Computed properties of GeSn2ZnO4 (P4/nmm)

GeSn2ZnO4 was built from CdSn2ZnO4 (P4/nmm; itself made from SnO by substitution) by replacing Cd by Mg, then replacing Mg by Ge.

We optimised the atoms and lattice with plane-wave rVV10 in our DFT code, keeping the symmetry. We then ran the hybrid HSE06@PBE (GPAW) on the result. For comparison we relaxed it with r2SCAN+rVV10 (our DFT code).

Computing times, on virtual CPUs of a shared Intel Xeon (Granite Rapids) server
Method | k-points | One run
rVV10 (our DFT code) | 8×8×2 | 1.8 min on 1 CPU
r2SCAN+rVV10 (our DFT code) | 8×8×2 | 93 s on 1 CPU
HSE06@PBE (GPAW) | 4×4×1 | not given
One run is the wall time to compute the 16-atom cell from scratch, at fixed geometry with those k-points, plus any analysis of its bands, orbitals and charges, which differs between methods.

A machine-learned potential finds that this structure, once disturbed, distorts and gains at least 60 meV per atom. The HSE06@PBE k-mesh misses a band edge, which was reached by a step of 0.19 eV along the rVV10 bands. The geometry comes from the rVV10 functional, which tends to make lattice constants too large, by up to about 3%.

The crystal is tetragonal (P4/nmm). Its primitive cell in fractional coordinates:
a, b, c = 3.857, 3.857, 17.538 Å; α, β, γ = 90°, 90°, 90°
O 0.5 0.5 0.6236
O 0 0 0.6236
O 0.5 0.5 0.9086
O 0 0 0.9086
O 0.5 0.5 0.0914
O 0 0 0.0914
O 0.5 0.5 0.3764
O 0 0 0.3764
Zn 0 0.5 0.9432
Zn 0.5 0 0.0568
Ge 0 0.5 0.4325
Ge 0.5 0 0.5675
Sn 0 0.5 0.6906
Sn 0.5 0 0.8418
Sn 0 0.5 0.1582
Sn 0.5 0 0.3094

Band gap (eV): rVV10 gives 0.87, HSE06@PBE gives 1.56, r2SCAN+rVV10 gives 0.92
Formation energy (eV/atom): rVV10 gives −1.302
Volume per atom (Å³): rVV10 gives 16.31, r2SCAN+rVV10 gives 14.95
Harmonic-mean electron mass (m_e): rVV10 gives 0.457

In rVV10 the gap is indirect; the valence edge is mainly O p and Sn s.

At 0 K, rVV10 finds it unstable, with imaginary vibration at the zone centre (down to 110i cm⁻¹).